Relaxed structures: Au4Si

In Au4Si, one Si atom in 6 was replaced by Ge or Sn. All runs used one cell of 30 atoms, in which the atoms and the lattice relaxed.

Au4Si (C2221), relaxed in HSE06:
{"group": "C222_1", "cell": {"a": 5.893, "b": 7.861, "c": 7.901}, "sites": [["Au", "8c", 0.2118, 0.1796, 0.5082], ["Au", "8c", 0.2284, 0.001, 0.8228], ["Si", "4b", 0, 0.2712, 0.25]]}

Ge substituting for Si in Au4Si (C2221), 1 in 6, relaxed in r2SCAN:
{"group": "C2", "cell": {"a": 18.081, "b": 7.812, "c": 7.86, "beta": 90.09}, "sites": [["Au", "4c", 0.0682, 0.8452, 0.2574], ["Au", "4c", 0.074, 0.6649, 0.923], ["Au", "4c", 0.0747, 0.4863, 0.2378], ["Au", "4c", 0.0764, 0.6693, 0.5689], ["Au", "4c", 0.0899, 0.1665, 0.0701], ["Au", "4c", 0.0954, 0.9883, 0.7576], ["Au", "4c", 0.0981, 0.1645, 0.4243], ["Au", "4c", 0.1014, 0.3484, 0.7414], ["Au", "4c", 0.2343, 0.9865, 0.2404], ["Au", "4c", 0.2385, 0.3471, 0.2573], ["Au", "4c", 0.2401, 0.1667, 0.9283], ["Au", "4c", 0.2458, 0.1658, 0.5729], ["Ge", "2b", 0, 0.3838, 0.5], ["Si", "2a", 0, 0.9411, 0], ["Si", "4c", 0.1667, 0.8925, 0.5015], ["Si", "4c", 0.1679, 0.4457, 0.9991]]}

Ge substituting for Si in Au4Si (C2221), 1 in 6, relaxed in PBEsol:
{"group": "C2", "cell": {"a": 17.51, "b": 7.813, "c": 7.836, "beta": 90.43}, "sites": [["Au", "4c", 0.0678, 0.8504, 0.2626], ["Au", "4c", 0.0751, 0.6721, 0.5754], ["Au", "4c", 0.0763, 0.6695, 0.9254], ["Au", "4c", 0.0779, 0.4958, 0.2441], ["Au", "4c", 0.0838, 0.1771, 0.0757], ["Au", "4c", 0.0928, 0.9967, 0.7582], ["Au", "4c", 0.1022, 0.3515, 0.7427], ["Au", "4c", 0.1068, 0.1753, 0.4255], ["Au", "4c", 0.2311, 0.9764, 0.2361], ["Au", "4c", 0.2331, 0.1574, 0.92], ["Au", "4c", 0.2359, 0.6424, 0.4287], ["Au", "4c", 0.2424, 0.3305, 0.2525], ["Ge", "2b", 0, 0.3809, 0.5], ["Si", "2a", 0, 0.9376, 0], ["Si", "4c", 0.1668, 0.9006, 0.5075], ["Si", "4c", 0.1692, 0.4449, 0.002]]}

Ge substituting for Si in Au4Si (C2221), 1 in 6, relaxed in HSE06:
{"group": "C2", "cell": {"a": 17.84, "b": 7.858, "c": 7.907, "beta": 90.0}, "sites": [["Au", "4c", 0.0685, 0.8458, 0.2579], ["Au", "4c", 0.0739, 0.4878, 0.238], ["Au", "4c", 0.0748, 0.6649, 0.9237], ["Au", "4c", 0.076, 0.671, 0.5709], ["Au", "4c", 0.0894, 0.1666, 0.071], ["Au", "4c", 0.0954, 0.9893, 0.7577], ["Au", "4c", 0.0986, 0.1666, 0.4238], ["Au", "4c", 0.1014, 0.3483, 0.7414], ["Au", "4c", 0.2343, 0.986, 0.2401], ["Au", "4c", 0.2389, 0.3451, 0.2568], ["Au", "4c", 0.2403, 0.1647, 0.9272], ["Au", "4c", 0.2472, 0.1644, 0.5736], ["Ge", "2b", 0, 0.3865, 0.5], ["Si", "2a", 0, 0.9384, 0], ["Si", "4c", 0.1667, 0.8952, 0.5017], ["Si", "4c", 0.1678, 0.4419, 0.9998]]}

Sn substituting for Si in Au4Si (C2221), 1 in 6, relaxed in r2SCAN:
{"group": "C2", "cell": {"a": 18.381, "b": 7.819, "c": 7.862, "beta": 90.2}, "sites": [["Au", "4c", 0.066, 0.8467, 0.2575], ["Au", "4c", 0.0741, 0.6643, 0.9217], ["Au", "4c", 0.0757, 0.6731, 0.5694], ["Au", "4c", 0.0856, 0.1721, 0.0658], ["Au", "4c", 0.0857, 0.4927, 0.2389], ["Au", "4c", 0.0943, 0.9903, 0.7568], ["Au", "4c", 0.11, 0.3489, 0.7387], ["Au", "4c", 0.1101, 0.165, 0.4148], ["Au", "4c", 0.2315, 0.9832, 0.2398], ["Au", "4c", 0.2346, 0.1641, 0.9276], ["Au", "4c", 0.2428, 0.343, 0.2532], ["Au", "4c", 0.2468, 0.658, 0.4265], ["Si", "2a", 0, 0.9397, 0], ["Si", "4c", 0.1667, 0.8917, 0.5053], ["Si", "4c", 0.1713, 0.4521, 0.9968], ["Sn", "2b", 0, 0.3699, 0.5]]}

Sn substituting for Si in Au4Si (C2221), 1 in 6, relaxed in PBEsol:
{"group": "C2", "cell": {"a": 17.844, "b": 7.789, "c": 7.826, "beta": 90.0}, "sites": [["Au", "4c", 0.0651, 0.478, 0.2341], ["Au", "4c", 0.0727, 0.6569, 0.9186], ["Au", "4c", 0.0779, 0.6621, 0.569], ["Au", "4c", 0.0798, 0.1485, 0.423], ["Au", "4c", 0.0926, 0.3332, 0.7405], ["Au", "4c", 0.0929, 0.8282, 0.2472], ["Au", "4c", 0.1094, 0.9786, 0.7569], ["Au", "4c", 0.1196, 0.1562, 0.0793], ["Au", "4c", 0.2287, 0.18, 0.579], ["Au", "4c", 0.2288, 0.3631, 0.2645], ["Au", "4c", 0.2318, 0.7002, 0.0727], ["Au", "4c", 0.249, 0.5091, 0.7453], ["Si", "2b", 0, 0.3948, 0.5], ["Si", "4c", 0.1662, 0.4382, 0.9914], ["Si", "4c", 0.1723, 0.8866, 0.4972], ["Sn", "2a", 0, 0.9675, 0]]}

Sn substituting for Si in Au4Si (C2221), 1 in 6, relaxed in HSE06:
{"group": "C2", "cell": {"a": 18.129, "b": 7.863, "c": 7.904, "beta": 90.2}, "sites": [["Au", "4c", 0.0663, 0.8493, 0.2591], ["Au", "4c", 0.0749, 0.6764, 0.5732], ["Au", "4c", 0.0749, 0.6651, 0.9246], ["Au", "4c", 0.0855, 0.1735, 0.0702], ["Au", "4c", 0.0883, 0.4967, 0.2432], ["Au", "4c", 0.0933, 0.9932, 0.7575], ["Au", "4c", 0.1096, 0.35, 0.7404], ["Au", "4c", 0.112, 0.1693, 0.4183], ["Au", "4c", 0.2305, 0.9794, 0.2383], ["Au", "4c", 0.2338, 0.1599, 0.9249], ["Au", "4c", 0.2416, 0.6509, 0.4269], ["Au", "4c", 0.2448, 0.337, 0.2512], ["Si", "2a", 0, 0.9391, 0], ["Si", "4c", 0.1668, 0.8953, 0.5066], ["Si", "4c", 0.1714, 0.4475, 0.9979], ["Sn", "2b", 0, 0.3738, 0.5]]}
